Relaxed structures: CaAlB3O7

In CaAlB3O7, one Al atom in 4 was replaced by Zn, Ge or Cd. All runs used one cell of 48 atoms, in which the atoms and the lattice relaxed.

CaAlB3O7 (Cmme), relaxed in HSE06:
{"group": "Cmme", "cell": {"a": 7.949, "b": 11.696, "c": 4.368}, "sites": [["Al", "4c", 0, 0, 0], ["B", "4b", 0.25, 0, 0.5], ["B", "8m", 0, 0.1363, 0.4578], ["Ca", "4e", 0.25, 0.25, 0], ["O", "4g", 0, 0.25, 0.3304], ["O", "8m", 0, 0.1311, 0.7761], ["O", "16o", 0.1462, 0.073, 0.3012]]}

Zn substituting for Al in CaAlB3O7 (Cmme), 1 in 4, spin-polarized, relaxed in HSE06:
{"group": "C2/m", "cell": {"a": 14.634, "b": 7.961, "c": 8.82, "beta": 126.91}, "sites": [["Al", "2a", 0, 0, 0], ["Al", "2c", 0, 0, 0.5], ["Al", "2d", 0, 0.5, 0.5], ["B", "4i", 0.1353, 0, 0.9065], ["B", "4i", 0.1353, 0, 0.4072], ["B", "4i", 0.137, 0.5, 0.8606], ["B", "4i", 0.1374, 0.5, 0.3703], ["B", "8j", 0.0008, 0.2498, 0.253], ["Ca", "8j", 0.2494, 0.2486, 0.2529], ["O", "4i", 0.1298, 0, 0.2433], ["O", "4i", 0.1315, 0, 0.7447], ["O", "4i", 0.1326, 0.5, 0.5243], ["O", "4i", 0.139, 0.5, 0.0219], ["O", "4i", 0.2487, 0, 0.086], ["O", "4i", 0.249, 0, 0.5819], ["O", "8j", 0.0719, 0.145, 0.4237], ["O", "8j", 0.0719, 0.1468, 0.9202], ["O", "8j", 0.0732, 0.3543, 0.7231], ["O", "8j", 0.0776, 0.351, 0.2374], ["Zn", "2b", 0, 0.5, 0]]}

Zn substituting for Al in CaAlB3O7 (Cmme), 1 in 4, spin-polarized, relaxed in PBEsol:
{"group": "C2/m", "cell": {"a": 14.643, "b": 7.955, "c": 8.823, "beta": 126.85}, "sites": [["Al", "2a", 0, 0, 0], ["Al", "2c", 0, 0, 0.5], ["Al", "2d", 0, 0.5, 0.5], ["B", "4i", 0.1358, 0, 0.4076], ["B", "4i", 0.1359, 0, 0.9074], ["B", "4i", 0.1372, 0.5, 0.8616], ["B", "4i", 0.1378, 0.5, 0.3705], ["B", "8j", 0.0007, 0.2499, 0.2528], ["Ca", "8j", 0.2489, 0.2492, 0.2518], ["O", "4i", 0.1308, 0, 0.2437], ["O", "4i", 0.1325, 0, 0.7453], ["O", "4i", 0.1335, 0.5, 0.5255], ["O", "4i", 0.1395, 0.5, 0.0235], ["O", "4i", 0.2487, 0, 0.0874], ["O", "4i", 0.2489, 0, 0.5836], ["O", "8j", 0.0721, 0.1456, 0.4245], ["O", "8j", 0.0722, 0.1474, 0.9214], ["O", "8j", 0.0735, 0.3536, 0.723], ["O", "8j", 0.0782, 0.3502, 0.2372], ["Zn", "2b", 0, 0.5, 0]]}

Zn substituting for Al in CaAlB3O7 (Cmme), 1 in 4, spin-polarized, relaxed in r2SCAN:
{"group": "C2/m", "cell": {"a": 14.643, "b": 7.969, "c": 8.815, "beta": 126.82}, "sites": [["Al", "2a", 0, 0, 0], ["Al", "2c", 0, 0, 0.5], ["Al", "2d", 0, 0.5, 0.5], ["B", "4i", 0.1358, 0, 0.4074], ["B", "4i", 0.1358, 0, 0.907], ["B", "4i", 0.1371, 0.5, 0.8613], ["B", "4i", 0.1378, 0.5, 0.3707], ["B", "8j", 0.0008, 0.2498, 0.2529], ["Ca", "8j", 0.2492, 0.2491, 0.2522], ["O", "4i", 0.1301, 0, 0.2434], ["O", "4i", 0.1318, 0, 0.7449], ["O", "4i", 0.1328, 0.5, 0.5245], ["O", "4i", 0.1388, 0.5, 0.0223], ["O", "4i", 0.2488, 0, 0.0864], ["O", "4i", 0.2488, 0, 0.5825], ["O", "8j", 0.0718, 0.1453, 0.4241], ["O", "8j", 0.0719, 0.1471, 0.921], ["O", "8j", 0.0732, 0.354, 0.7227], ["O", "8j", 0.0779, 0.3506, 0.2371], ["Zn", "2b", 0, 0.5, 0]]}

Ge substituting for Al in CaAlB3O7 (Cmme), 1 in 4, spin-polarized, relaxed in HSE06:
{"group": "C2/m", "cell": {"a": 14.702, "b": 7.957, "c": 8.85, "beta": 126.95}, "sites": [["Al", "2a", 0, 0, 0], ["Al", "2c", 0, 0, 0.5], ["Al", "2d", 0, 0.5, 0.5], ["B", "4i", 0.1345, 0, 0.406], ["B", "4i", 0.135, 0, 0.9068], ["B", "4i", 0.1391, 0.5, 0.8636], ["B", "4i", 0.1398, 0.5, 0.3762], ["B", "8j", 0.0008, 0.2492, 0.2547], ["Ca", "8j", 0.249, 0.2497, 0.7477], ["Ge", "2b", 0, 0.5, 0], ["O", "4i", 0.1288, 0, 0.2427], ["O", "4i", 0.1305, 0, 0.7448], ["O", "4i", 0.1332, 0.5, 0.5269], ["O", "4i", 0.141, 0.5, 0.0236], ["O", "4i", 0.2477, 0, 0.0868], ["O", "4i", 0.2481, 0, 0.5792], ["O", "8j", 0.0711, 0.1474, 0.9194], ["O", "8j", 0.0716, 0.1447, 0.4243], ["O", "8j", 0.0732, 0.3544, 0.7236], ["O", "8j", 0.0799, 0.3503, 0.2431]]}

Ge substituting for Al in CaAlB3O7 (Cmme), 1 in 4, spin-polarized, relaxed in PBEsol:
{"group": "C2/m", "cell": {"a": 14.724, "b": 7.951, "c": 8.855, "beta": 126.91}, "sites": [["Al", "2a", 0, 0, 0], ["Al", "2c", 0, 0, 0.5], ["Al", "2d", 0, 0.5, 0.5], ["B", "4i", 0.1349, 0, 0.4066], ["B", "4i", 0.1354, 0, 0.9075], ["B", "4i", 0.1396, 0.5, 0.864], ["B", "4i", 0.1403, 0.5, 0.3763], ["B", "8j", 0.0008, 0.2492, 0.2545], ["Ca", "8j", 0.2491, 0.2496, 0.7477], ["Ge", "2b", 0, 0.5, 0], ["O", "4i", 0.1298, 0, 0.2433], ["O", "4i", 0.1313, 0, 0.7453], ["O", "4i", 0.1341, 0.5, 0.528], ["O", "4i", 0.1426, 0.5, 0.0257], ["O", "4i", 0.2477, 0, 0.0885], ["O", "4i", 0.2481, 0, 0.5811], ["O", "8j", 0.0714, 0.148, 0.9205], ["O", "8j", 0.0719, 0.1454, 0.4253], ["O", "8j", 0.0736, 0.3538, 0.7234], ["O", "8j", 0.0806, 0.3494, 0.2429]]}

Ge substituting for Al in CaAlB3O7 (Cmme), 1 in 4, spin-polarized, relaxed in r2SCAN:
{"group": "C2/m", "cell": {"a": 14.717, "b": 7.965, "c": 8.848, "beta": 126.87}, "sites": [["Al", "2a", 0, 0, 0], ["Al", "2c", 0, 0, 0.5], ["Al", "2d", 0, 0.5, 0.5], ["B", "4i", 0.1349, 0, 0.4063], ["B", "4i", 0.1355, 0, 0.9072], ["B", "4i", 0.1394, 0.5, 0.864], ["B", "4i", 0.1403, 0.5, 0.3768], ["B", "8j", 0.0009, 0.2492, 0.2547], ["Ca", "8j", 0.2492, 0.2496, 0.7478], ["Ge", "2b", 0, 0.5, 0], ["O", "4i", 0.1291, 0, 0.2428], ["O", "4i", 0.1307, 0, 0.745], ["O", "4i", 0.1335, 0.5, 0.5272], ["O", "4i", 0.1416, 0.5, 0.0244], ["O", "4i", 0.2477, 0, 0.0875], ["O", "4i", 0.248, 0, 0.5798], ["O", "8j", 0.0711, 0.1478, 0.9201], ["O", "8j", 0.0715, 0.145, 0.4248], ["O", "8j", 0.0732, 0.3541, 0.7231], ["O", "8j", 0.0803, 0.3498, 0.243]]}

Cd substituting for Al in CaAlB3O7 (Cmme), 1 in 4, spin-polarized, relaxed in HSE06:
{"group": "C2/m", "cell": {"a": 14.755, "b": 7.967, "c": 8.924, "beta": 127.15}, "sites": [["Al", "2a", 0, 0, 0], ["Al", "2c", 0, 0, 0.5], ["Al", "2d", 0, 0.5, 0.5], ["B", "4i", 0.1339, 0, 0.4061], ["B", "4i", 0.134, 0, 0.9063], ["B", "4i", 0.1402, 0.5, 0.8604], ["B", "4i", 0.1405, 0.5, 0.3802], ["B", "8j", 0.0018, 0.2493, 0.2575], ["Ca", "8j", 0.2488, 0.2509, 0.7446], ["Cd", "2b", 0, 0.5, 0], ["O", "4i", 0.1279, 0, 0.2431], ["O", "4i", 0.1305, 0, 0.7464], ["O", "4i", 0.1343, 0.5, 0.5309], ["O", "4i", 0.1486, 0.5, 0.0255], ["O", "4i", 0.2464, 0, 0.0882], ["O", "4i", 0.2476, 0, 0.5772], ["O", "8j", 0.0701, 0.1479, 0.9175], ["O", "8j", 0.071, 0.1437, 0.4257], ["O", "8j", 0.0733, 0.3547, 0.7231], ["O", "8j", 0.0831, 0.3482, 0.2533]]}

Cd substituting for Al in CaAlB3O7 (Cmme), 1 in 4, spin-polarized, relaxed in PBEsol:
{"group": "C2/m", "cell": {"a": 14.769, "b": 7.96, "c": 8.927, "beta": 127.1}, "sites": [["Al", "2a", 0, 0, 0], ["Al", "2c", 0, 0, 0.5], ["Al", "2d", 0, 0.5, 0.5], ["B", "4i", 0.1343, 0, 0.4066], ["B", "4i", 0.1345, 0, 0.9072], ["B", "4i", 0.1407, 0.5, 0.8615], ["B", "4i", 0.141, 0.5, 0.3805], ["B", "8j", 0.0017, 0.2494, 0.2572], ["Ca", "8j", 0.2492, 0.2504, 0.7454], ["Cd", "2b", 0, 0.5, 0], ["O", "4i", 0.1288, 0, 0.2436], ["O", "4i", 0.1314, 0, 0.747], ["O", "4i", 0.1353, 0.5, 0.5322], ["O", "4i", 0.1498, 0.5, 0.0276], ["O", "4i", 0.2463, 0, 0.0898], ["O", "4i", 0.2475, 0, 0.579], ["O", "8j", 0.0704, 0.1485, 0.9187], ["O", "8j", 0.0712, 0.1444, 0.4266], ["O", "8j", 0.0737, 0.3541, 0.7231], ["O", "8j", 0.0838, 0.3472, 0.2534]]}

Cd substituting for Al in CaAlB3O7 (Cmme), 1 in 4, spin-polarized, relaxed in r2SCAN:
{"group": "C2/m", "cell": {"a": 14.774, "b": 7.974, "c": 8.923, "beta": 127.09}, "sites": [["Al", "2a", 0, 0, 0], ["Al", "2c", 0, 0, 0.5], ["Al", "2d", 0, 0.5, 0.5], ["B", "4i", 0.1343, 0, 0.4064], ["B", "4i", 0.1344, 0, 0.907], ["B", "4i", 0.1407, 0.5, 0.8612], ["B", "4i", 0.141, 0.5, 0.3809], ["B", "8j", 0.0019, 0.2494, 0.2575], ["Ca", "8j", 0.2491, 0.2505, 0.745], ["Cd", "2b", 0, 0.5, 0], ["O", "4i", 0.1281, 0, 0.2432], ["O", "4i", 0.1307, 0, 0.7468], ["O", "4i", 0.1346, 0.5, 0.5314], ["O", "4i", 0.1495, 0.5, 0.0265], ["O", "4i", 0.2463, 0, 0.089], ["O", "4i", 0.2474, 0, 0.5777], ["O", "8j", 0.07, 0.1483, 0.9183], ["O", "8j", 0.0708, 0.144, 0.4262], ["O", "8j", 0.0734, 0.3544, 0.7227], ["O", "8j", 0.0837, 0.3475, 0.2537]]}
